Relaxed structures: Ni5SiAs

A uniaxial stress strained Ni5SiAs along [001]. Positive strain is tensile. Indices refer to the conventional cell of the ordered crystal (P4/mmm). The atoms and the rest of the lattice relaxed, so that the only stress is the imposed one.

Ni5SiAs (P4/mmm), relaxed in LDA (GPAW):
{"group": "P4/mmm", "cell": {"a": 3.526, "c": 6.295}, "sites": [["As", "1b", 0, 0, 0.5], ["Ni", "1a", 0, 0, 0], ["Ni", "4i", 0, 0.5, 0.2609], ["Si", "1c", 0.5, 0.5, 0]]}

Ni5SiAs (P4/mmm), relaxed in SCAN+rVV10 (VASP):
{"group": "P4/mmm", "cell": {"a": 3.558, "c": 6.246}, "sites": [["As", "1b", 0, 0, 0.5], ["Ni", "1a", 0, 0, 0], ["Ni", "4i", 0, 0.5, 0.2635], ["Si", "1c", 0.5, 0.5, 0]]}

Ni5SiAs (P4/mmm), relaxed in HSE03 (our DFT code):
{"group": "P4/mmm", "cell": {"a": 3.577, "c": 6.302}, "sites": [["As", "1b", 0, 0, 0.5], ["Ni", "1a", 0, 0, 0], ["Ni", "4i", 0, 0.5, 0.2635], ["Si", "1c", 0.5, 0.5, 0]]}

Ni5SiAs (P4/mmm), -1% uniaxial strain along [001], relaxed in r2SCAN (our DFT code):
{"group": "P4/mmm", "cell": {"a": 3.599, "c": 6.246}, "sites": [["As", "1b", 0, 0, 0.5], ["Ni", "1a", 0, 0, 0], ["Ni", "4i", 0, 0.5, 0.2609], ["Si", "1c", 0.5, 0.5, 0]]}

Ni5SiAs (P4/mmm), -1% uniaxial strain along [001], relaxed in PBEsol (our DFT code):
{"group": "P4/mmm", "cell": {"a": 3.582, "c": 6.253}, "sites": [["As", "1b", 0, 0, 0.5], ["Ni", "1a", 0, 0, 0], ["Ni", "4i", 0, 0.5, 0.2623], ["Si", "1c", 0.5, 0.5, 0]]}

Ni5SiAs (P4/mmm), -1% uniaxial strain along [001], relaxed in SCAN+rVV10 (VASP):
{"group": "P4/mmm", "cell": {"a": 3.574, "c": 6.184}, "sites": [["As", "1b", 0, 0, 0.5], ["Ni", "1a", 0, 0, 0], ["Ni", "4i", 0, 0.5, 0.2635], ["Si", "1c", 0.5, 0.5, 0]]}

Ni5SiAs (P4/mmm), -1% uniaxial strain along [001], relaxed in HSE06 (our DFT code):
{"group": "P4/mmm", "cell": {"a": 3.589, "c": 6.23}, "sites": [["As", "1b", 0, 0, 0.5], ["Ni", "1a", 0, 0, 0], ["Ni", "4i", 0, 0.5, 0.264], ["Si", "1c", 0.5, 0.5, 0]]}

Ni5SiAs (P4/mmm), -1% uniaxial strain along [001], relaxed in HSE03 (our DFT code):
{"group": "P4/mmm", "cell": {"a": 3.592, "c": 6.239}, "sites": [["As", "1b", 0, 0, 0.5], ["Ni", "1a", 0, 0, 0], ["Ni", "4i", 0, 0.5, 0.2636], ["Si", "1c", 0.5, 0.5, 0]]}

Ni5SiAs (P4/mmm), -0.5% uniaxial strain along [001], relaxed in r2SCAN (our DFT code):
{"group": "P4/mmm", "cell": {"a": 3.591, "c": 6.278}, "sites": [["As", "1b", 0, 0, 0.5], ["Ni", "1a", 0, 0, 0], ["Ni", "4i", 0, 0.5, 0.2607], ["Si", "1c", 0.5, 0.5, 0]]}

Ni5SiAs (P4/mmm), -0.5% uniaxial strain along [001], relaxed in PBEsol (our DFT code):
{"group": "P4/mmm", "cell": {"a": 3.574, "c": 6.285}, "sites": [["As", "1b", 0, 0, 0.5], ["Ni", "1a", 0, 0, 0], ["Ni", "4i", 0, 0.5, 0.2621], ["Si", "1c", 0.5, 0.5, 0]]}

Ni5SiAs (P4/mmm), -0.5% uniaxial strain along [001], relaxed in SCAN+rVV10 (VASP):
{"group": "P4/mmm", "cell": {"a": 3.566, "c": 6.216}, "sites": [["As", "1b", 0, 0, 0.5], ["Ni", "1a", 0, 0, 0], ["Ni", "4i", 0, 0.5, 0.2635], ["Si", "1c", 0.5, 0.5, 0]]}

Ni5SiAs (P4/mmm), -0.5% uniaxial strain along [001], relaxed in HSE06 (our DFT code):
{"group": "P4/mmm", "cell": {"a": 3.581, "c": 6.262}, "sites": [["As", "1b", 0, 0, 0.5], ["Ni", "1a", 0, 0, 0], ["Ni", "4i", 0, 0.5, 0.2639], ["Si", "1c", 0.5, 0.5, 0]]}

Ni5SiAs (P4/mmm), -0.5% uniaxial strain along [001], relaxed in HSE03 (our DFT code):
{"group": "P4/mmm", "cell": {"a": 3.584, "c": 6.271}, "sites": [["As", "1b", 0, 0, 0.5], ["Ni", "1a", 0, 0, 0], ["Ni", "4i", 0, 0.5, 0.2636], ["Si", "1c", 0.5, 0.5, 0]]}

Ni5SiAs (P4/mmm), +0.5% uniaxial strain along [001], relaxed in r2SCAN (our DFT code):
{"group": "P4/mmm", "cell": {"a": 3.575, "c": 6.341}, "sites": [["As", "1b", 0, 0, 0.5], ["Ni", "1a", 0, 0, 0], ["Ni", "4i", 0, 0.5, 0.2604], ["Si", "1c", 0.5, 0.5, 0]]}

Ni5SiAs (P4/mmm), +0.5% uniaxial strain along [001], relaxed in PBEsol (our DFT code):
{"group": "P4/mmm", "cell": {"a": 3.559, "c": 6.348}, "sites": [["As", "1b", 0, 0, 0.5], ["Ni", "1a", 0, 0, 0], ["Ni", "4i", 0, 0.5, 0.2616], ["Si", "1c", 0.5, 0.5, 0]]}

Ni5SiAs (P4/mmm), +0.5% uniaxial strain along [001], relaxed in SCAN+rVV10 (VASP):
{"group": "P4/mmm", "cell": {"a": 3.549, "c": 6.278}, "sites": [["As", "1b", 0, 0, 0.5], ["Ni", "1a", 0, 0, 0], ["Ni", "4i", 0, 0.5, 0.2636], ["Si", "1c", 0.5, 0.5, 0]]}

Ni5SiAs (P4/mmm), +0.5% uniaxial strain along [001], relaxed in HSE06 (our DFT code):
{"group": "P4/mmm", "cell": {"a": 3.566, "c": 6.325}, "sites": [["As", "1b", 0, 0, 0.5], ["Ni", "1a", 0, 0, 0], ["Ni", "4i", 0, 0.5, 0.2638], ["Si", "1c", 0.5, 0.5, 0]]}

Ni5SiAs (P4/mmm), +0.5% uniaxial strain along [001], relaxed in HSE03 (our DFT code):
{"group": "P4/mmm", "cell": {"a": 3.569, "c": 6.334}, "sites": [["As", "1b", 0, 0, 0.5], ["Ni", "1a", 0, 0, 0], ["Ni", "4i", 0, 0.5, 0.2634], ["Si", "1c", 0.5, 0.5, 0]]}

Ni5SiAs (P4/mmm), +1% uniaxial strain along [001], relaxed in r2SCAN (our DFT code):
{"group": "P4/mmm", "cell": {"a": 3.567, "c": 6.373}, "sites": [["As", "1b", 0, 0, 0.5], ["Ni", "1a", 0, 0, 0], ["Ni", "4i", 0, 0.5, 0.2602], ["Si", "1c", 0.5, 0.5, 0]]}

Ni5SiAs (P4/mmm), +1% uniaxial strain along [001], relaxed in PBEsol (our DFT code):
{"group": "P4/mmm", "cell": {"a": 3.551, "c": 6.38}, "sites": [["As", "1b", 0, 0, 0.5], ["Ni", "1a", 0, 0, 0], ["Ni", "4i", 0, 0.5, 0.2614], ["Si", "1c", 0.5, 0.5, 0]]}

Ni5SiAs (P4/mmm), +1% uniaxial strain along [001], relaxed in LDA (GPAW):
{"group": "P4/mmm", "cell": {"a": 3.512, "c": 6.358}, "sites": [["As", "1b", 0, 0, 0.5], ["Ni", "1a", 0, 0, 0], ["Ni", "4i", 0, 0.5, 0.2605], ["Si", "1c", 0.5, 0.5, 0]]}

Ni5SiAs (P4/mmm), +1% uniaxial strain along [001], relaxed in SCAN+rVV10 (VASP):
{"group": "P4/mmm", "cell": {"a": 3.543, "c": 6.309}, "sites": [["As", "1b", 0, 0, 0.5], ["Ni", "1a", 0, 0, 0], ["Ni", "4i", 0, 0.5, 0.2628], ["Si", "1c", 0.5, 0.5, 0]]}

Ni5SiAs (P4/mmm), +1% uniaxial strain along [001], relaxed in HSE06 (our DFT code):
{"group": "P4/mmm", "cell": {"a": 3.559, "c": 6.356}, "sites": [["As", "1b", 0, 0, 0.5], ["Ni", "1a", 0, 0, 0], ["Ni", "4i", 0, 0.5, 0.2637], ["Si", "1c", 0.5, 0.5, 0]]}

Ni5SiAs (P4/mmm), +1% uniaxial strain along [001], relaxed in HSE03 (our DFT code):
{"group": "P4/mmm", "cell": {"a": 3.562, "c": 6.366}, "sites": [["As", "1b", 0, 0, 0.5], ["Ni", "1a", 0, 0, 0], ["Ni", "4i", 0, 0.5, 0.2634], ["Si", "1c", 0.5, 0.5, 0]]}

Ni5SiAs (P4/mmm), +1% uniaxial strain along [001], other dimensions held, relaxed in r2SCAN (our DFT code):
{"group": "P4/mmm", "cell": {"a": 3.583, "c": 6.373}, "sites": [["As", "1b", 0, 0, 0.5], ["Ni", "1a", 0, 0, 0], ["Ni", "4i", 0, 0.5, 0.26], ["Si", "1c", 0.5, 0.5, 0]]}

Ni5SiAs (P4/mmm), +1% uniaxial strain along [001], other dimensions held, relaxed in PBEsol (our DFT code):
{"group": "P4/mmm", "cell": {"a": 3.566, "c": 6.38}, "sites": [["As", "1b", 0, 0, 0.5], ["Ni", "1a", 0, 0, 0], ["Ni", "4i", 0, 0.5, 0.2612], ["Si", "1c", 0.5, 0.5, 0]]}

Ni5SiAs (P4/mmm), +1% uniaxial strain along [001], other dimensions held, relaxed in SCAN+rVV10 (VASP):
{"group": "P4/mmm", "cell": {"a": 3.558, "c": 6.309}, "sites": [["As", "1b", 0, 0, 0.5], ["Ni", "1a", 0, 0, 0], ["Ni", "4i", 0, 0.5, 0.2626], ["Si", "1c", 0.5, 0.5, 0]]}

Ni5SiAs (P4/mmm), +1% uniaxial strain along [001], other dimensions held, relaxed in HSE06 (our DFT code):
{"group": "P4/mmm", "cell": {"a": 3.573, "c": 6.356}, "sites": [["As", "1b", 0, 0, 0.5], ["Ni", "1a", 0, 0, 0], ["Ni", "4i", 0, 0.5, 0.2636], ["Si", "1c", 0.5, 0.5, 0]]}

Ni5SiAs (P4/mmm), +1% uniaxial strain along [001], other dimensions held, relaxed in HSE03 (our DFT code):
{"group": "P4/mmm", "cell": {"a": 3.577, "c": 6.366}, "sites": [["As", "1b", 0, 0, 0.5], ["Ni", "1a", 0, 0, 0], ["Ni", "4i", 0, 0.5, 0.2632], ["Si", "1c", 0.5, 0.5, 0]]}
